Crystal record: Ag8InGa2 (Cm)

Ag8InGa2 was built from Ag8In3 (C2/m) by replacing 66.7% of the In by Ga in an ordered pattern.

How was it computed?
We optimised the atoms and lattice with plane-wave r2SCAN in VASP, keeping the symmetry. For comparison we relaxed it with PBEsol (VASP) and the machine-learned potential MACE-MPA-0.

Computing times, on virtual CPUs of a shared Intel Xeon server
Method | k-points | One run
r2SCAN (VASP) | 8×8×3 | 3.1 min on 8 CPUs
PBEsol (VASP) | 8×8×3 | 3.4 min on 2 CPUs
MACE-MPA-0 | n/a | under 1 s on 1 CPU
One run is the wall time to compute the 11-atom cell from scratch, at fixed geometry with those k-points, plus any analysis of its bands, orbitals and charges, which differs between methods.

The density of states is a broadened average over interpolated bands, and can be 20% or more from the value at the Fermi level itself.

Where are the atoms?
The crystal is monoclinic (Cm). Its primitive cell in extended XYZ format, in Å:
11
Lattice="4.6425 -2.0194 -0.0099 4.6425 2.0194 -0.0099 -2.9162 0 10.2555" pbc="T T T"
Ag 0.87 0 2.749
Ag 5.463 0 7.46
Ag -0.074 0 9.32
Ag 6.46 0 0.849
Ag 1.793 0 5.654
Ag 4.55 0 4.693
Ag 3.715 0 1.787
Ag 2.685 0 8.382
Ga -2.902 0 10.224
Ga -0.977 0 6.62
In 7.344 0 3.696

What is known of its stability?
At 0 K, MACE-MPA-0 finds no imaginary vibration in a supercell of 44 atoms. Its r2SCAN energy of mixing from Ag8In3 and Ag8Ga3 in the C2/m structure is +4 meV/atom.

What does the calculation predict?
Property | r2SCAN | PBEsol | MACE-MPA-0
Formation energy (eV/atom) | −0.001 | −0.042 | −0.035
Volume per atom (Å³) | 17.47 | 16.89 | 18.12
Bulk modulus (GPa) | n/a | n/a | 72
Density of states within 0.4 eV of E_F (states/eV per atom) | 0.27 | 0.28 | n/a

It has no band gap in r2SCAN.